Relaxed structures: GdY5

The amount of Sc in GdY5 was varied, by putting it in place of one Gd atom in cells of 36 and 24 atoms. In each cell the atoms and the lattice relaxed.

GdY5 (Amm2), spin-polarized, relaxed in r2SCAN (doubtful):
{"group": "Amm2", "cell": {"a": 5.887, "b": 3.638, "c": 18.928}, "sites": [["Gd", "2a", 0, 0, 0.1113], ["Y", "2a", 0, 0, 0.4443], ["Y", "2a", 0, 0, 0.778], ["Y", "2b", 0.5, 0, 0.2221], ["Y", "2b", 0.5, 0, 0.5556], ["Y", "2b", 0.5, 0, 0.8887]]}

Sc substituting for Gd in GdY5 (Amm2), 16.7% Sc, spin-polarized, relaxed in PBEsol:
{"group": "Imm2", "cell": {"a": 10.746, "b": 11.181, "c": 18.596}, "sites": [["Gd", "2b", 0, 0.5, 0.111], ["Gd", "4c", 0.1671, 0, 0.6104], ["Gd", "4c", 0.168, 0.5, 0.6114], ["Sc", "2a", 0, 0, 0.1109], ["Y", "2a", 0, 0, 0.4435], ["Y", "2a", 0, 0, 0.7786], ["Y", "2b", 0, 0.5, 0.4452], ["Y", "2b", 0, 0.5, 0.7775], ["Y", "4c", 0.1646, 0, 0.9454], ["Y", "4c", 0.1661, 0.5, 0.2778], ["Y", "4c", 0.1664, 0, 0.2763], ["Y", "4c", 0.1668, 0.5, 0.9447], ["Y", "4d", 0, 0.2469, 0.2214], ["Y", "4d", 0, 0.2499, 0.556], ["Y", "4d", 0, 0.2511, 0.8888], ["Y", "8e", 0.1652, 0.2461, 0.0566], ["Y", "8e", 0.1665, 0.2502, 0.3886], ["Y", "8e", 0.1667, 0.2493, 0.7221]]}

Sc substituting for Gd in GdY5 (Amm2), 16.7% Sc, spin-polarized, relaxed in r2SCAN (doubtful):
{"group": "Imm2", "cell": {"a": 10.894, "b": 11.736, "c": 18.87}, "sites": [["Gd", "2b", 0, 0.5, 0.1111], ["Gd", "4c", 0.1671, 0, 0.6108], ["Gd", "4c", 0.169, 0.5, 0.6117], ["Sc", "2a", 0, 0, 0.1113], ["Y", "2a", 0, 0, 0.4432], ["Y", "2a", 0, 0, 0.7783], ["Y", "2b", 0, 0.5, 0.4447], ["Y", "2b", 0, 0.5, 0.7778], ["Y", "4c", 0.1649, 0, 0.9456], ["Y", "4c", 0.1658, 0, 0.2761], ["Y", "4c", 0.1663, 0.5, 0.278], ["Y", "4c", 0.1668, 0.5, 0.9441], ["Y", "4d", 0, 0.2474, 0.221], ["Y", "4d", 0, 0.2502, 0.8885], ["Y", "4d", 0, 0.2503, 0.5555], ["Y", "8e", 0.1648, 0.2472, 0.0565], ["Y", "8e", 0.1661, 0.2495, 0.7224], ["Y", "8e", 0.1665, 0.2502, 0.3889]]}

Sc substituting for Gd in GdY5 (Amm2), 25% Sc, spin-polarized, relaxed in PBEsol:
24
Lattice="5.5807 7.1574 -0.0004 -5.5807 7.1574 -0.0004 0 -1.7899 9.2883" pbc="T T T"
Y -2.834 5.38 1.05
Y 2.834 5.38 1.05
Y -2.838 8.935 1.051
Y 2.838 8.935 1.051
Sc 0 -0.001 2.061
Gd 0 3.572 2.064
Gd 0 7.158 2.059
Gd 0 10.744 2.065
Y -2.792 3.579 4.126
Y 2.792 3.579 4.126
Y -2.827 7.157 4.112
Y 2.827 7.157 4.112
Y 0 1.785 5.132
Y 0 12.53 5.142
Y 0 5.368 5.152
Y 0 8.946 5.156
Y -2.777 5.371 7.218
Y 2.777 5.371 7.218
Y -2.793 8.943 7.225
Y 2.793 8.943 7.225
Y 0 -0.027 8.257
Y 0 3.569 8.266
Y 0 7.166 8.27
Y 0 10.762 8.263
